PdBrCl (P2/c)

This crystal was built from PdBr2 (C2/c) by making a 2 + 2 superlattice of Br and Cl (100) planes.

Method
Quantum ESPRESSO relaxed the cell in rev-vdW-DF2, with SPMS 1.0 norm-conserving PBE pseudopotentials, cutoffs of 50 Ry for the orbitals and 200 Ry for the density, and Gaussian smearing of 0.02 eV. That geometry also served for the hybrid HSE06@PBE (GPAW) and GLLB-SC (GPAW).

Computing times, on virtual CPUs of a shared server
Method | k-points | One run
rev-vdW-DF2 (Quantum ESPRESSO) | 7×4×2 | not given
GLLB-SC (GPAW) | 7×4×2 | 2.7 min on 6 CPUs
HSE06@PBE (GPAW) | 4×2×1 | 2.5 min on 4 CPUs
One run is the wall time to compute the 12-atom cell from scratch, at fixed geometry with those k-points, plus any analysis of its bands, orbitals and charges, which differs between methods.

The formation energy's elemental references include the Br2 molecule.

Structure
The crystal is monoclinic (P2/c). Its primitive cell in fractional coordinates:
a, b, c = 3.883, 6.481, 12.431 Å; α, β, γ = 78.1°, 90°, 90°
Cl 0.1587 0.8008 0.3718
Cl 0.1587 0.6992 0.6282
Cl 0.8413 0.1992 0.6282
Cl 0.8413 0.3008 0.3718
Br 0.6914 0.8052 0.8609
Br 0.6914 0.6948 0.1391
Br 0.3086 0.1948 0.1391
Br 0.3086 0.3052 0.8609
Pd 0.5 0.5 0
Pd 0 0.5 0.5
Pd 0.5 0 0
Pd 0 0 0.5

Stability
At 0 K, local-orbital LDA in the program SIESTA finds no imaginary vibration at the zone centre.

Properties
Property | Method and value
Band gap (eV) | rev-vdW-DF2 gives 0.41, HSE06@PBE gives 1.79, GLLB-SC gives 1.21
Formation energy (eV/atom) | rev-vdW-DF2 gives −0.530
Volume per atom (Å³) | rev-vdW-DF2 gives 25.51
Harmonic-mean electron mass (m_e) | GLLB-SC gives 0.753

In rev-vdW-DF2 the gap is indirect; the valence edge is mainly Br p and Pd d; the conduction edge is mainly Pd d and Cl p. Local-orbital LDA in the program SIESTA disagrees on the volume per atom, giving 22.58 Å³.